Relaxed structures: La2BiS

In La2BiS, one La atom in 14 was replaced by Sr or Ba. All runs used one cell of 28 atoms, in which the atoms and the lattice relaxed.

La2BiS (R-3m), relaxed in PBEsol:
{"group": "R-3m", "cell": {"a": 4.364, "c": 21.509}, "sites": [["Bi", "3a", 0, 0, 0], ["La", "6c", 0, 0, 0.2403], ["S", "3b", 0, 0, 0.5]]}

La2BiS (R-3m), relaxed in HISS:
{"group": "R-3m", "cell": {"a": 4.424, "c": 21.657}, "sites": [["Bi", "3a", 0, 0, 0], ["La", "6c", 0, 0, 0.2416], ["S", "3b", 0, 0, 0.5]]}

La2BiS (R-3m), relaxed in HSE06:
{"group": "R-3m", "cell": {"a": 4.417, "c": 21.67}, "sites": [["Bi", "3a", 0, 0, 0], ["La", "6c", 0, 0, 0.2413], ["S", "3b", 0, 0, 0.5]]}

Sr substituting for La in La2BiS (R-3m), 1 in 14, relaxed in r2SCAN:
{"group": "R3", "cell": {"a": 11.783, "c": 21.749}, "sites": [["Bi", "3a", 0, 0, 0.0007], ["Bi", "9b", 0.0471, 0.8095, 0.6669], ["Bi", "9b", 0.1414, 0.4259, 0.0002], ["La", "3a", 0, 0, 0.7592], ["La", "9b", 0.0467, 0.8096, 0.9085], ["La", "9b", 0.0491, 0.8115, 0.4245], ["La", "9b", 0.1427, 0.4289, 0.242], ["La", "9b", 0.1429, 0.4275, 0.7582], ["S", "3a", 0, 0, 0.5], ["S", "9b", 0.0489, 0.8081, 0.1656], ["S", "9b", 0.1418, 0.4282, 0.5003], ["Sr", "3a", 0, 0, 0.2413]]}

Sr substituting for La in La2BiS (R-3m), 1 in 14, relaxed in PBEsol:
{"group": "R3", "cell": {"a": 11.582, "c": 21.494}, "sites": [["Bi", "3a", 0, 0, 0.0006], ["Bi", "9b", 0.0471, 0.8095, 0.6669], ["Bi", "9b", 0.1415, 0.4259, 0.0002], ["La", "3a", 0, 0, 0.7601], ["La", "9b", 0.0467, 0.8095, 0.9075], ["La", "9b", 0.0493, 0.8117, 0.4256], ["La", "9b", 0.1427, 0.4289, 0.241], ["La", "9b", 0.1429, 0.4276, 0.7593], ["S", "3a", 0, 0, 0.5001], ["S", "9b", 0.0488, 0.8079, 0.1655], ["S", "9b", 0.1419, 0.4284, 0.5003], ["Sr", "3a", 0, 0, 0.2405]]}

Sr substituting for La in La2BiS (R-3m), 1 in 14, relaxed in HSE06:
{"group": "R3", "cell": {"a": 11.726, "c": 21.665}, "sites": [["Bi", "3a", 0, 0, 0.9992], ["Bi", "9b", 0.0489, 0.2405, 0.6665], ["Bi", "9b", 0.1429, 0.7138, 0.9997], ["La", "3a", 0, 0, 0.2407], ["La", "9b", 0.0469, 0.2376, 0.4245], ["La", "9b", 0.0488, 0.2394, 0.9086], ["La", "9b", 0.1433, 0.7133, 0.7581], ["La", "9b", 0.145, 0.716, 0.2422], ["S", "3a", 0, 0, 0.4999], ["S", "9b", 0.0469, 0.2386, 0.1663], ["S", "9b", 0.1413, 0.7158, 0.5012], ["Sr", "3a", 0, 0, 0.7588]]}

Ba substituting for La in La2BiS (R-3m), 1 in 14, relaxed in r2SCAN:
{"group": "R3", "cell": {"a": 11.83, "c": 21.807}, "sites": [["Ba", "3a", 0, 0, 0.7597], ["Bi", "3a", 0, 0, 0.9985], ["Bi", "9b", 0.0509, 0.2462, 0.6653], ["Bi", "9b", 0.1431, 0.7134, 0.9998], ["La", "3a", 0, 0, 0.2407], ["La", "9b", 0.0466, 0.2373, 0.4245], ["La", "9b", 0.0511, 0.2397, 0.9078], ["La", "9b", 0.1433, 0.7118, 0.7579], ["La", "9b", 0.1463, 0.7174, 0.2431], ["S", "3a", 0, 0, 0.5001], ["S", "9b", 0.0465, 0.2383, 0.1663], ["S", "9b", 0.1346, 0.7179, 0.5024]]}

Ba substituting for La in La2BiS (R-3m), 1 in 14, relaxed in PBEsol:
{"group": "R3", "cell": {"a": 11.627, "c": 21.544}, "sites": [["Ba", "3a", 0, 0, 0.24], ["Bi", "3a", 0, 0, 0.0013], ["Bi", "9b", 0.0468, 0.8097, 0.667], ["Bi", "9b", 0.138, 0.42, 0.0012], ["La", "3a", 0, 0, 0.7602], ["La", "9b", 0.0448, 0.8095, 0.9076], ["La", "9b", 0.0512, 0.8136, 0.4246], ["La", "9b", 0.1428, 0.4296, 0.2411], ["La", "9b", 0.1451, 0.4275, 0.7602], ["S", "3a", 0, 0, 0.4999], ["S", "9b", 0.0512, 0.8017, 0.1642], ["S", "9b", 0.1415, 0.4286, 0.5004]]}

Ba substituting for La in La2BiS (R-3m), 1 in 14, relaxed in HISS:
{"group": "R3", "cell": {"a": 11.787, "c": 21.715}, "sites": [["Ba", "3a", 0, 0, 0.7597], ["Bi", "3a", 0, 0, 0.9983], ["Bi", "9b", 0.0508, 0.2454, 0.6655], ["Bi", "9b", 0.1432, 0.7135, 0.9998], ["La", "3a", 0, 0, 0.2408], ["La", "9b", 0.0467, 0.2375, 0.424], ["La", "9b", 0.0511, 0.2398, 0.9082], ["La", "9b", 0.1437, 0.7118, 0.7575], ["La", "9b", 0.1462, 0.7175, 0.2434], ["S", "3a", 0, 0, 0.5], ["S", "9b", 0.0465, 0.2387, 0.1663], ["S", "9b", 0.1346, 0.7179, 0.5024]]}

Ba substituting for La in La2BiS (R-3m), 1 in 14, relaxed in HSE06:
{"group": "R3", "cell": {"a": 11.772, "c": 21.72}, "sites": [["Ba", "3a", 0, 0, 0.2403], ["Bi", "3a", 0, 0, 0.0017], ["Bi", "9b", 0.0468, 0.8098, 0.6669], ["Bi", "9b", 0.1385, 0.4209, 0.0012], ["La", "3a", 0, 0, 0.7595], ["La", "9b", 0.045, 0.8104, 0.9088], ["La", "9b", 0.051, 0.813, 0.4236], ["La", "9b", 0.1425, 0.4293, 0.2423], ["La", "9b", 0.1446, 0.4267, 0.7588], ["S", "3a", 0, 0, 0.5], ["S", "9b", 0.0513, 0.8014, 0.1642], ["S", "9b", 0.1412, 0.4281, 0.5004]]}
